Relaxed structures: AlIn3Sb2P2

In AlIn3Sb2P2 at 3 GPa, every P atom was replaced by N or As. Each began in the structure of AlIn3Sb2P2, and the atoms and the lattice relaxed at 3 GPa within its symmetry.

AlIn3Sb2N2 (Cmm2), at 3 GPa, relaxed in PBEsol:
{"group": "Cmm2", "cell": {"a": 6.608, "b": 8.465, "c": 5.985}, "sites": [["Al", "2a", 0, 0, 0.4017], ["In", "2b", 0, 0.5, 0.4614], ["In", "4c", 0.25, 0.25, 0.1147], ["N", "4d", 0.2391, 0, 0.242], ["Sb", "4e", 0, 0.2302, 0.7118]]}

AlIn3Sb2As2 (Cmm2), at 3 GPa, relaxed in PBEsol:
{"group": "Cmm2", "cell": {"a": 8.593, "b": 8.646, "c": 6.099}, "sites": [["Al", "2a", 0, 0, 0.4742], ["As", "4d", 0.2426, 0, 0.2594], ["In", "2b", 0, 0.5, 0.4913], ["In", "4c", 0.25, 0.25, 0.0181], ["Sb", "4e", 0, 0.2372, 0.7398]]}
